Relaxed structures: Zn2GaAl

In Zn2GaAl, every Zn atom was replaced by Cu, Cd or Hg. Each began in the structure of Zn2GaAl, and the atoms and the lattice relaxed within its symmetry.

Zn2GaAl (C2/m), relaxed in rMS-RPBEl (VASP):
{"group": "C2/m", "cell": {"a": 9.344, "b": 2.83, "c": 4.843, "beta": 100.03}, "sites": [["Al", "2d", 0, 0.5, 0.5], ["Ga", "2a", 0, 0, 0], ["Zn", "4i", 0.2494, 0, 0.7437]]}

Zn2GaAl (C2/m), relaxed in r2SCAN+SOC (our DFT code):
{"group": "C2/m", "cell": {"a": 9.303, "b": 2.807, "c": 4.81, "beta": 99.73}, "sites": [["Al", "2d", 0, 0.5, 0.5], ["Ga", "2a", 0, 0, 0], ["Zn", "4i", 0.2471, 0, 0.7449]]}

Zn2GaAl (C2/m), relaxed in HSE03 (our DFT code):
{"group": "C2/m", "cell": {"a": 9.139, "b": 2.942, "c": 4.893, "beta": 99.45}, "sites": [["Al", "2d", 0, 0.5, 0.5], ["Ga", "2a", 0, 0, 0], ["Zn", "4i", 0.2484, 0, 0.745]]}

Zn2GaAl (C2/m), relaxed in LDA (SIESTA):
{"group": "C2/m", "cell": {"a": 9.391, "b": 2.745, "c": 4.633, "beta": 99.2}, "sites": [["Al", "2d", 0, 0.5, 0.5], ["Ga", "2a", 0, 0, 0], ["Zn", "4i", 0.2467, 0, 0.7461]]}

Cu2GaAl (C2/m), relaxed in PBEsol (our DFT code):
{"group": "C2/m", "cell": {"a": 8.279, "b": 2.775, "c": 4.719, "beta": 101.02}, "sites": [["Al", "2d", 0, 0.5, 0.5], ["Cu", "4i", 0.2477, 0, 0.7452], ["Ga", "2a", 0, 0, 0]]}

Cu2GaAl (C2/m), relaxed in r2SCAN+SOC (our DFT code):
{"group": "C2/m", "cell": {"a": 8.34, "b": 2.754, "c": 4.745, "beta": 101.22}, "sites": [["Al", "2d", 0, 0.5, 0.5], ["Cu", "4i", 0.2477, 0, 0.7443], ["Ga", "2a", 0, 0, 0]]}

Cu2GaAl (C2/m), relaxed in HSE06 (our DFT code):
{"group": "C2/m", "cell": {"a": 8.45, "b": 2.756, "c": 4.846, "beta": 101.14}, "sites": [["Al", "2d", 0, 0.5, 0.5], ["Cu", "4i", 0.2476, 0, 0.7444], ["Ga", "2a", 0, 0, 0]]}

Cd2GaAl (C2/m), relaxed in PBEsol (our DFT code):
{"group": "C2/m", "cell": {"a": 10.59, "b": 2.97, "c": 4.96, "beta": 97.85}, "sites": [["Al", "2d", 0, 0.5, 0.5], ["Cd", "4i", 0.2471, 0, 0.7489], ["Ga", "2a", 0, 0, 0]]}

Cd2GaAl (C2/m), relaxed in r2SCAN+SOC (our DFT code):
{"group": "C2/m", "cell": {"a": 10.737, "b": 2.98, "c": 4.971, "beta": 97.82}, "sites": [["Al", "2d", 0, 0.5, 0.5], ["Cd", "4i", 0.2448, 0, 0.7481], ["Ga", "2a", 0, 0, 0]]}

Cd2GaAl (C2/m), relaxed in HSE06 (our DFT code):
{"group": "C2/m", "cell": {"a": 10.366, "b": 3.095, "c": 5.059, "beta": 97.24}, "sites": [["Al", "2d", 0, 0.5, 0.5], ["Cd", "4i", 0.2476, 0, 0.7485], ["Ga", "2a", 0, 0, 0]]}

Hg2GaAl (C2/m), unstable to distortion according to a learned potential, relaxed in PBEsol (our DFT code):
{"group": "C2/m", "cell": {"a": 8.47, "b": 3.389, "c": 5.754, "beta": 103.51}, "sites": [["Al", "2d", 0, 0.5, 0.5], ["Ga", "2a", 0, 0, 0], ["Hg", "4i", 0.2483, 0, 0.7455]]}

Hg2GaAl (C2/m), unstable to distortion according to a learned potential, relaxed in rMS-RPBEl (VASP):
{"group": "C2/m", "cell": {"a": 8.523, "b": 3.408, "c": 5.809, "beta": 103.23}, "sites": [["Al", "2d", 0, 0.5, 0.5], ["Ga", "2a", 0, 0, 0], ["Hg", "4i", 0.2478, 0, 0.7443]]}

Hg2GaAl (C2/m), unstable to distortion according to a learned potential, relaxed in r2SCAN+SOC (our DFT code):
{"group": "C2/m", "cell": {"a": 8.351, "b": 3.436, "c": 5.832, "beta": 103.54}, "sites": [["Al", "2d", 0, 0.5, 0.5], ["Ga", "2a", 0, 0, 0], ["Hg", "4i", 0.2482, 0, 0.7442]]}

Hg2GaAl (C2/m), unstable to distortion according to a learned potential, relaxed in HSE03 (our DFT code):
{"group": "C2/m", "cell": {"a": 8.586, "b": 3.39, "c": 5.933, "beta": 103.67}, "sites": [["Al", "2d", 0, 0.5, 0.5], ["Ga", "2a", 0, 0, 0], ["Hg", "4i", 0.2482, 0, 0.7444]]}

Hg2GaAl (C2/m), unstable to distortion according to a learned potential, relaxed in HSE06 (our DFT code):
{"group": "C2/m", "cell": {"a": 8.578, "b": 3.382, "c": 5.913, "beta": 103.64}, "sites": [["Al", "2d", 0, 0.5, 0.5], ["Ga", "2a", 0, 0, 0], ["Hg", "4i", 0.2483, 0, 0.7446]]}

Hg2GaAl (C2/m), unstable to distortion according to a learned potential, relaxed in LDA (SIESTA):
{"group": "C2/m", "cell": {"a": 8.491, "b": 3.253, "c": 5.6, "beta": 102.91}, "sites": [["Al", "2d", 0, 0.5, 0.5], ["Ga", "2a", 0, 0, 0], ["Hg", "4i", 0.2487, 0, 0.7451]]}

Hg2GaAl (C2/m), held on the lattice of Zn2GaAl, relaxed in r2SCAN (our DFT code):
{"group": "C2/m", "cell": {"a": 9.346, "b": 2.807, "c": 4.789, "beta": 99.68}, "sites": [["Al", "2d", 0, 0.5, 0.5], ["Ga", "2a", 0, 0, 0], ["Hg", "4i", 0.2451, 0, 0.7473]]}

Hg2GaAl (C2/m), held on the lattice of Zn2GaAl, relaxed in PBEsol (our DFT code):
{"group": "C2/m", "cell": {"a": 9.346, "b": 2.805, "c": 4.773, "beta": 99.74}, "sites": [["Al", "2d", 0, 0.5, 0.5], ["Ga", "2a", 0, 0, 0], ["Hg", "4i", 0.2459, 0, 0.7477]]}

Hg2GaAl (C2/m), held on the lattice of Zn2GaAl, relaxed in r2SCAN+SOC (our DFT code):
{"group": "C2/m", "cell": {"a": 9.307, "b": 2.807, "c": 4.808, "beta": 99.76}, "sites": [["Al", "2d", 0, 0.5, 0.5], ["Ga", "2a", 0, 0, 0], ["Hg", "4i", 0.2448, 0, 0.7471]]}

Hg2GaAl (C2/m), held on the lattice of Zn2GaAl, relaxed in HSE06 (our DFT code):
{"group": "C2/m", "cell": {"a": 9.125, "b": 2.938, "c": 4.888, "beta": 99.46}, "sites": [["Al", "2d", 0, 0.5, 0.5], ["Ga", "2a", 0, 0, 0], ["Hg", "4i", 0.2475, 0, 0.748]]}
